Crystal record: Nb3CrAl2B2 (P3m1)

Nb3CrAl2B2 was derived from Nb3CrAl2C2 (P3m1) by replacing C by B.

Method
Our DFT code relaxed the cell in PBEsol, with our DFT code's soft PAW datasets, plane waves to 420 eV, Gaussian smearing of 0.1 eV. A copy was also relaxed with the hybrid HSE06 (our DFT code), the machine-learned potential PET-OMat-S and MS0 (VASP).

Computing times, on virtual CPUs of a shared AMD EPYC server
Method | k-points | One run
PBEsol (our DFT code) | 14×14×3 | 39 s on 1 CPU
r2SCAN (our DFT code) | 14×14×3 | 38 s on 1 CPU
MS0 (VASP) | 14×14×3 | not given
HSE06 (our DFT code) | 11×11×3 | 72 s on 4 CPUs
RPA@r2SCAN (VASP) | n/a | not given
PET-OMat-S | n/a | under 1 s on 1 CPU
One run is the wall time to compute the 8-atom cell from scratch, at fixed geometry with those k-points, plus any analysis of its bands, orbitals and charges, which differs between methods. The RPA's time for a cell covers about twenty starts of its program, on the primitive cell and several k-meshes, which count as one run.

The properties listed below are for a state with no moment on Cr. HSE06 tends to make a metal's bands too wide and its moments too large, so a GGA is often nearer to measurement. MS0 is the first meta-GGA “made simple”. The density of states is a broadened average over interpolated bands, and can be 20% or more from the value at the Fermi level itself.

Structure
The crystal is trigonal (P3m1). Its primitive cell in extended XYZ format, in Å:
8
Lattice="3.1087 0 0 -1.5544 2.6922 0 0 0 13.4884" pbc="T T T"
B 1.554 0.897 5.767
B 1.554 0.897 12.19
Al 0 0 9.275
Al 0 1.795 2.251
Cr 0 1.795 11.218
Nb 0 0 0.02
Nb 0 0 4.484
Nb 0 1.795 7.053

Stability
At 0 K, PBEsol finds no imaginary vibration at the zone centre. The RPA's numerical error is about 5 meV per atom in a crystal with a clear gap and 15 in one without, or at times three times that, so it doesn't resolve smaller differences. Its formation energies count from magnetic elements whose own energies can be 0.1 to 0.2 eV per atom off. In RPA@r2SCAN (VASP), at the PBEsol geometry and so with some strain energy, this crystal's formation energy from the elements is −0.357 eV/atom.

Properties
Property | PBEsol | HSE06 | PET-OMat-S | MS0
Formation energy (eV/atom) | −0.342 | −0.284 | −0.306 | −0.267
Volume per atom (Å³) | 14.11 | 14.11 | 14.51 | 14.22
Bulk modulus (GPa) | 166 | n/a | 146 | n/a
Density of states at E_F (states/eV per atom) | 0.46 | 0.36 | n/a | 0.45
Shear modulus (GPa) | 107 | n/a | 94 | n/a
Debye temperature from elasticity (K) | 579 | n/a | 544 | n/a
Highest phonon at Γ (cm⁻¹) | 675 | n/a | 654 | n/a

It has no band gap in PBEsol, and the states at the Fermi level are mainly Cr d and Nb d. It has none in HSE06 either.